Relaxed structures: C18H10F3NO6S4

Hydrostatic pressure was applied to C18H10F3NO6S4. The atoms and the lattice relaxed at each pressure.

C18H10F3NO6S4 (P-1), at 3 GPa, relaxed in r2SCAN+D3(BJ):
{"group": "P-1", "cell": {"a": 7.516, "b": 7.636, "c": 15.87, "alpha": 76.63, "beta": 78.43, "gamma": 71.7}, "sites": [["C", "2i", 0.015, 0.8477, 0.744], ["C", "2i", 0.0626, 0.5107, 0.8136], ["C", "2i", 0.0731, 0.0355, 0.3326], ["C", "2i", 0.0892, 0.3383, 0.321], ["C", "2i", 0.0911, 0.5258, 0.1137], ["C", "2i", 0.0929, 0.8481, 0.3649], ["C", "2i", 0.1343, 0.1471, 0.372], ["C", "2i", 0.177, 0.7732, 0.441], ["C", "2i", 0.1951, 0.0042, 0.0517], ["C", "2i", 0.2204, 0.0743, 0.4465], ["C", "2i", 0.2409, 0.8851, 0.4806], ["C", "2i", 0.3189, 0.556, 0.5749], ["C", "2i", 0.378, 0.4079, 0.6385], ["C", "2i", 0.3962, 0.6835, 0.9122], ["C", "2i", 0.4299, 0.0989, 0.7478], ["C", "2i", 0.4435, 0.8313, 0.1325], ["C", "2i", 0.4495, 0.9003, 0.7854], ["C", "2i", 0.4909, 0.2131, 0.7808], ["F", "2i", 0.0141, 0.6562, 0.0483], ["F", "2i", 0.1929, 0.3727, 0.0807], ["F", "2i", 0.2125, 0.592, 0.1406], ["H", "2i", 0.0472, 0.7627, 0.3331], ["H", "2i", 0.049, 0.0787, 0.0699], ["H", "2i", 0.1199, 0.3853, 0.7843], ["H", "2i", 0.1722, 0.5339, 0.8416], ["H", "2i", 0.2058, 0.876, 0.0305], ["H", "2i", 0.2488, 0.6838, 0.9239], ["H", "2i", 0.2677, 0.0911, 0.002], ["H", "2i", 0.2716, 0.1596, 0.4763], ["H", "2i", 0.4535, 0.6527, 0.973], ["H", "2i", 0.4773, 0.5858, 0.8696], ["N", "2i", 0.007, 0.3299, 0.2506], ["O", "2i", 0.0954, 0.8873, 0.7927], ["O", "2i", 0.1095, 0.4811, 0.3332], ["O", "2i", 0.2784, 0.959, 0.1313], ["O", "2i", 0.4024, 0.8715, 0.8716], ["O", "2i", 0.4673, 0.2501, 0.9264], ["O", "2i", 0.4915, 0.219, 0.2598], ["S", "2i", 0.2148, 0.5394, 0.4897], ["S", "2i", 0.3473, 0.186, 0.6471], ["S", "2i", 0.3587, 0.7719, 0.5702], ["S", "2i", 0.4969, 0.4282, 0.7181]]}
